Relaxed structures: TiRhCoAl

In TiRhCoAl, every Ti atom was replaced by Nb, Hf or Ta. Each began in the structure of TiRhCoAl, and the atoms and the lattice relaxed within its symmetry.

TiRhCoAl (P4mm), relaxed in r2SCAN (our DFT code):
{"group": "P4mm", "cell": {"a": 3.014, "c": 5.774}, "sites": [["Al", "1a", 0, 0, 0.0099], ["Co", "1b", 0.5, 0.5, 0.2527], ["Rh", "1b", 0.5, 0.5, 0.753], ["Ti", "1a", 0, 0, 0.4844]]}

NbRhCoAl (P4mm), relaxed in r2SCAN (our DFT code):
{"group": "P4mm", "cell": {"a": 2.834, "c": 6.736}, "sites": [["Al", "1a", 0, 0, 0.0116], ["Co", "1b", 0.5, 0.5, 0.2248], ["Nb", "1a", 0, 0, 0.4867], ["Rh", "1b", 0.5, 0.5, 0.777]]}

NbRhCoAl (P4mm), relaxed in PBE (CP2K):
{"group": "P4mm", "cell": {"a": 2.855, "c": 6.769}, "sites": [["Al", "1a", 0, 0, 0.0127], ["Co", "1b", 0.5, 0.5, 0.2256], ["Nb", "1a", 0, 0, 0.4857], ["Rh", "1b", 0.5, 0.5, 0.776]]}

HfRhCoAl (P4mm), relaxed in r2SCAN (our DFT code):
{"group": "P4mm", "cell": {"a": 3.128, "c": 5.9}, "sites": [["Al", "1a", 0, 0, 0.0076], ["Co", "1b", 0.5, 0.5, 0.2399], ["Hf", "1a", 0, 0, 0.4874], ["Rh", "1b", 0.5, 0.5, 0.7652]]}

HfRhCoAl (P4mm), relaxed in PBE (CP2K):
{"group": "P4mm", "cell": {"a": 3.144, "c": 5.923}, "sites": [["Al", "1a", 0, 0, 0.0084], ["Co", "1b", 0.5, 0.5, 0.239], ["Hf", "1a", 0, 0, 0.4868], ["Rh", "1b", 0.5, 0.5, 0.7658]]}

TaRhCoAl (P4mm), relaxed in PBE (VASP):
{"group": "P4mm", "cell": {"a": 2.86, "c": 6.756}, "sites": [["Al", "1a", 0, 0, 0.0114], ["Co", "1b", 0.5, 0.5, 0.2279], ["Rh", "1b", 0.5, 0.5, 0.774], ["Ta", "1a", 0, 0, 0.4866]]}

TaRhCoAl (P4mm), relaxed in r2SCAN (our DFT code):
{"group": "P4mm", "cell": {"a": 2.839, "c": 6.702}, "sites": [["Al", "1a", 0, 0, 0.0112], ["Co", "1b", 0.5, 0.5, 0.2272], ["Rh", "1b", 0.5, 0.5, 0.775], ["Ta", "1a", 0, 0, 0.4865]]}

HfRhCoAl (P4mm), held on the lattice of TiRhCoAl, relaxed in PBEsol (our DFT code):
{"group": "P4mm", "cell": {"a": 3.002, "c": 5.754}, "sites": [["Al", "1a", 0, 0, 0.009], ["Co", "1b", 0.5, 0.5, 0.2382], ["Hf", "1a", 0, 0, 0.4852], ["Rh", "1b", 0.5, 0.5, 0.7676]]}

HfRhCoAl (P4mm), held on the lattice of TiRhCoAl, relaxed in r2SCAN (our DFT code):
{"group": "P4mm", "cell": {"a": 3.013, "c": 5.776}, "sites": [["Al", "1a", 0, 0, 0.0091], ["Co", "1b", 0.5, 0.5, 0.238], ["Hf", "1a", 0, 0, 0.4856], ["Rh", "1b", 0.5, 0.5, 0.7674]]}

HfRhCoAl (P4mm), held on the lattice of TiRhCoAl, relaxed in PBE (CP2K):
{"group": "P4mm", "cell": {"a": 3.035, "c": 5.814}, "sites": [["Al", "1a", 0, 0, 0.01], ["Co", "1b", 0.5, 0.5, 0.2372], ["Hf", "1a", 0, 0, 0.4852], ["Rh", "1b", 0.5, 0.5, 0.7676]]}
